Trigonal LiCuIBr from first principles

This crystal was built from LiAgClBr (R3m; itself made from AgCl by substitution) by replacing Ag by Cu, then replacing Cl by I.

PBE: plane-wave DFT (VASP), gave the structure
PBE0: hybrid DFT (VASP), at the PBE geometry
PET-MAD-S 1.6: machine-learned potential, relaxed for itself
r2SCAN: meta-GGA DFT (GPAW), at the PBE geometry

Computing times, on virtual CPUs of a shared server
Method | k-points | One run
PBE (VASP) | 8×8×8 | not given
r2SCAN (GPAW) | 8×8×8 | 8.1 min on 2 CPUs
PBE0 (VASP) | 5×5×5 | not given
PET-MAD-S 1.6 | n/a | under 1 s on 1 CPU
One run is the wall time to compute the 4-atom cell from scratch, at fixed geometry with those k-points, plus any analysis of its bands, orbitals and charges, which differs between methods.

Spin-orbit coupling is left out of the properties listed below, though the crystal holds I. The formation energy's elemental references include the Br2 molecule and the I2 molecule.

Band gap (eV): PBE gives 1.21, PBE0 gives 3.60, r2SCAN gives 1.57
Formation energy (eV/atom): PBE gives −0.826, PET-MAD-S 1.6 gives −0.956
Volume per atom (Å³): PBE gives 27.30, PET-MAD-S 1.6 gives 26.35
Bulk modulus (GPa): PET-MAD-S 1.6 gives 29
Shear modulus (GPa): PET-MAD-S 1.6 gives 9
Highest TO phonon at Γ (cm⁻¹): PBE gives 332, PET-MAD-S 1.6 gives 348

In PBE the gap is direct; the valence edge is mainly Cu d.

At 0 K, PBE finds no imaginary vibration at the zone centre.

The crystal is trigonal, R3m (No. 160, hexagonal axes), with a = 4.235 Å, c = 21.087 Å. Its sites are Li 3a (0, 0, 0.4302); I 3a (0, 0, 0.8180); Br 3a (0, 0, 0.3104); Cu 3a (0, 0, 0.9415). Li has 1 Br at 2.53 and 3 I at 2.70 Å; Cu has 3 Br at 2.56 and 1 I at 2.60 Å.